Relaxed structures from a DFT study of Ru on B's site in BN (P63/mmc)

They can include metastable forms and reference structures, such as a clean host or a free molecule. Learned potentials proposed many of the starting structures, and made any amorphous part.

A periodic cell (B47N48Ru, charge -2, atomic moments summing to 0.7 μB), relaxed in r2SCAN+rVV10:
96
Lattice="3.7508 -6.4965 6.5286 -7.5016 0 6.5286 -5.001 -8.662 0" pbc="T T T"
B -1.24 -0.666 1.44
N 0.02 -1.466 1.471
B -3.723 -9.422 1.628
N -3.736 -3.589 1.637
N -1.244 -3.62 1.639
B 0.007 -2.891 1.577
N -5.008 -5.68 1.687
B -1.261 -5.067 1.699
B -3.762 -5.049 1.698
B -2.487 -2.871 1.656
N -2.49 -1.438 1.654
B -2.53 -7.251 1.78
N -2.505 -5.79 1.772
N -3.701 -8.041 1.906
Ru -5.488 -7.454 2.572
B -6.264 -7.951 4.607
B -8.764 -7.919 4.845
N -7.521 -7.194 4.778
N -4.992 -7.199 4.792
B -7.517 -5.762 4.84
B -5.009 -5.752 4.828
N -5.012 -11.542 4.923
B -7.51 -10.094 4.88
B -5.018 -10.102 4.909
N -8.763 -9.367 4.865
N -6.263 -9.394 4.881
N -3.761 -9.376 4.926
N -1.259 -9.37 4.931
B -3.745 -7.935 4.868
B -1.249 -7.925 4.947
N -2.504 -7.204 4.926
B -2.507 -5.759 4.898
N -6.263 -5.034 4.856
N -3.76 -5.034 4.883
N -1.261 -5.039 4.914
B -6.266 -3.591 4.875
B -3.764 -3.592 4.89
B -1.26 -3.597 4.914
N -5.014 -2.869 4.892
N -2.515 -2.878 4.909
B -5.018 -1.419 4.916
B -3.76 -12.275 5.019
N -2.507 -11.539 5.012
B -2.511 -10.102 4.953
N -0.004 -7.201 4.995
B 0.008 -5.749 5.008
N 1.238 -5.033 5.129
B 2.507 -5.766 5.602
N -2.624 -14.524 7.254
B -3.735 -13.756 7.834
N -3.732 -12.284 7.977
B -4.973 -11.567 8.098
B -2.476 -11.522 8.063
N -9.967 -10.148 8.103
N -4.986 -10.116 8.14
N -2.502 -10.072 8.085
B -3.744 -9.374 8.127
N 0.008 -5.782 8.13
B -4.981 -2.916 8.141
N -6.231 -12.282 8.15
B -7.481 -11.565 8.164
N -7.481 -10.123 8.157
B -8.736 -9.404 8.151
B -6.235 -9.397 8.16
B -1.238 -9.377 8.152
N -8.748 -7.962 8.183
N -6.246 -7.952 8.176
N -3.749 -7.933 8.178
N -1.244 -7.935 8.198
B -7.505 -7.234 8.187
B -5 -7.223 8.196
B -2.491 -7.222 8.207
B 0.015 -7.224 8.17
N -7.501 -5.789 8.211
N -4.997 -5.784 8.2
N -2.488 -5.781 8.227
B -6.251 -5.065 8.201
B -3.74 -5.07 8.212
B -1.229 -5.065 8.187
N -6.239 -3.626 8.163
N -3.728 -3.632 8.176
N -6.259 -13.696 11.437
B -6.263 -12.255 11.434
N -7.509 -11.533 11.447
N -5.011 -11.531 11.405
B -7.508 -10.093 11.438
B -5.012 -10.087 11.417
N -6.26 -9.367 11.423
N -3.761 -9.369 11.413
B -6.24 -7.917 11.527
B -3.773 -7.918 11.529
N -2.511 -7.2 11.523
B -7.521 -14.408 11.562
B -8.755 -12.275 11.575
N -5.005 -7.216 11.636
N -8.741 -13.692 11.693

A periodic cell (B47N48Ru, charge -2, atomic moments summing to 0.8 μB), relaxed in r2SCAN+rVV10:
96
Lattice="3.7508 -6.4965 6.5286 -7.5016 0 6.5286 -5.001 -8.662 0" pbc="T T T"
N -3.64 -7.933 1.358
B -3.737 -9.342 1.486
N 0.012 -1.434 1.494
N -6.336 -7.982 1.585
B -2.455 -7.223 1.637
N -3.751 -3.622 1.608
N -1.238 -3.61 1.627
B -2.508 -2.907 1.609
B 0.008 -2.872 1.567
N -2.51 -1.468 1.627
B -1.259 -0.714 1.569
B -1.244 -5.057 1.691
N -2.473 -5.781 1.798
B -3.795 -5.09 1.824
N -4.989 -5.624 2.537
B -5.007 -5.785 4.189
N -5.016 -7.239 4.627
B -6.25 -7.935 4.744
N -6.274 -5.051 4.663
N -3.754 -5.05 4.68
B -8.761 -7.934 4.838
B -3.786 -7.937 4.756
N -7.515 -7.217 4.778
N -2.521 -7.218 4.793
B -7.503 -5.765 4.771
B -2.531 -5.767 4.787
B -6.27 -3.63 4.785
B -3.766 -3.631 4.793
N -5.018 -2.893 4.797
B -5.014 -1.454 4.847
N -5.022 -11.549 4.92
B -7.517 -10.107 4.882
B -5.021 -10.104 4.889
B -2.526 -10.106 4.947
N -8.769 -9.383 4.861
N -6.27 -9.386 4.874
N -3.772 -9.386 4.884
N -1.271 -9.381 4.926
B -1.28 -7.938 4.874
N -0.021 -7.216 4.902
B -0.022 -5.771 4.918
N -1.268 -5.051 4.907
N 1.228 -5.052 4.939
B -1.272 -3.609 4.905
N -2.519 -2.888 4.898
B -3.77 -12.264 4.956
N -2.531 -11.544 5.014
B -1.247 -12.255 5.185
Ru -1.29 -13.174 7.218
N -9.982 -10.099 8.141
B -3.73 -9.395 8.136
B -1.238 -9.393 8.149
N -6.221 -7.948 8.148
N -3.739 -7.947 8.095
N -1.251 -7.948 8.12
B -4.981 -7.219 8.112
B -2.492 -7.224 8.112
N -4.991 -5.774 8.125
N -2.505 -5.779 8.141
B -3.746 -5.051 8.126
B -6.241 -5.047 8.126
N -6.238 -3.603 8.113
N -3.738 -3.608 8.145
B -4.988 -2.877 8.135
N -6.235 -12.279 8.181
B -7.482 -11.557 8.161
B -4.972 -11.564 8.225
N -7.477 -10.115 8.164
N -4.982 -10.117 8.175
N -2.491 -10.108 8.191
B -8.727 -9.387 8.171
B -6.227 -9.394 8.16
N -8.698 -7.95 8.218
B -7.468 -7.221 8.184
B 0.001 -7.232 8.167
N -7.481 -5.777 8.165
N -0.03 -5.79 8.234
B -1.255 -5.063 8.192
B -3.761 -13.75 8.26
N -3.731 -12.281 8.344
B -2.458 -11.541 8.487
N -6.263 -13.71 11.393
B -6.264 -12.259 11.41
N -7.499 -11.534 11.438
N -5.013 -11.543 11.396
B -7.517 -10.104 11.44
B -5.017 -10.103 11.408
N -6.267 -9.376 11.412
N -3.767 -9.382 11.409
B -6.274 -7.937 11.434
B -3.767 -7.943 11.426
N -5.02 -7.22 11.443
N -2.514 -7.223 11.396
B -7.503 -14.445 11.452
N -8.763 -13.733 11.53
B -5.024 -5.78 11.498
